Relaxed structures: CdZnNb2S7

Biaxial strain was applied to CdZnNb2S7 in the (001) plane. Positive strain is tensile. Indices refer to the conventional cell of the ordered crystal (C2). The atoms and the rest of the lattice relaxed, so that the only stress is the imposed one.

CdZnNb2S7 (C2), -1.5% biaxial strain in the (001) plane, relaxed in PBEsol (VASP):
{"group": "C2", "cell": {"a": 7.349, "b": 10.6, "c": 6.503, "beta": 97.69}, "sites": [["Cd", "2b", 0, 0.3062, 0.5], ["Nb", "4c", 0.2474, 0.5021, 0.1049], ["S", "2a", 0, 0.1131, 0], ["S", "4c", 0.0712, 0.4803, 0.7768], ["S", "4c", 0.1412, 0.8146, 0.8052], ["S", "4c", 0.2353, 0.1384, 0.5988], ["Zn", "2b", 0, 0.7098, 0.5]]}

CdZnNb2S7 (C2), -0.75% biaxial strain in the (001) plane, relaxed in PBEsol (VASP):
{"group": "C2", "cell": {"a": 7.405, "b": 10.681, "c": 6.456, "beta": 98.02}, "sites": [["Cd", "2b", 0, 0.3048, 0.5], ["Nb", "4c", 0.2469, 0.502, 0.1048], ["S", "2a", 0, 0.1095, 0], ["S", "4c", 0.0694, 0.4808, 0.7751], ["S", "4c", 0.1437, 0.8153, 0.8057], ["S", "4c", 0.2365, 0.1399, 0.5997], ["Zn", "2b", 0, 0.7096, 0.5]]}

CdZnNb2S7 (C2), +0.75% biaxial strain in the (001) plane, relaxed in PBEsol (VASP):
{"group": "C2", "cell": {"a": 7.518, "b": 10.843, "c": 6.363, "beta": 98.63}, "sites": [["Cd", "2b", 0, 0.3019, 0.5], ["Nb", "4c", 0.2462, 0.502, 0.1044], ["S", "2a", 0, 0.1027, 0], ["S", "4c", 0.0659, 0.4813, 0.7718], ["S", "4c", 0.1484, 0.8171, 0.806], ["S", "4c", 0.239, 0.1429, 0.6022], ["Zn", "2b", 0, 0.7089, 0.5]]}

CdZnNb2S7 (C2), +1.5% biaxial strain in the (001) plane, relaxed in PBEsol (VASP):
{"group": "C2", "cell": {"a": 7.573, "b": 10.923, "c": 6.319, "beta": 98.92}, "sites": [["Cd", "2b", 0, 0.3005, 0.5], ["Nb", "4c", 0.2459, 0.502, 0.1042], ["S", "2a", 0, 0.0993, 0], ["S", "4c", 0.0642, 0.4814, 0.7702], ["S", "4c", 0.1506, 0.8179, 0.8057], ["S", "4c", 0.2404, 0.1445, 0.604], ["Zn", "2b", 0, 0.7086, 0.5]]}

CdZnNb2S7 (C2), +1.5% biaxial strain in the (001) plane, other dimensions held, relaxed in PBEsol (VASP):
{"group": "C2", "cell": {"a": 7.574, "b": 10.923, "c": 6.409, "beta": 98.47}, "sites": [["Cd", "2b", 0, 0.3011, 0.5], ["Nb", "4c", 0.2442, 0.5014, 0.1033], ["S", "2a", 0, 0.0972, 0], ["S", "4c", 0.0662, 0.4813, 0.7719], ["S", "4c", 0.154, 0.818, 0.8013], ["S", "4c", 0.242, 0.1464, 0.6113], ["Zn", "2b", 0, 0.7078, 0.5]]}
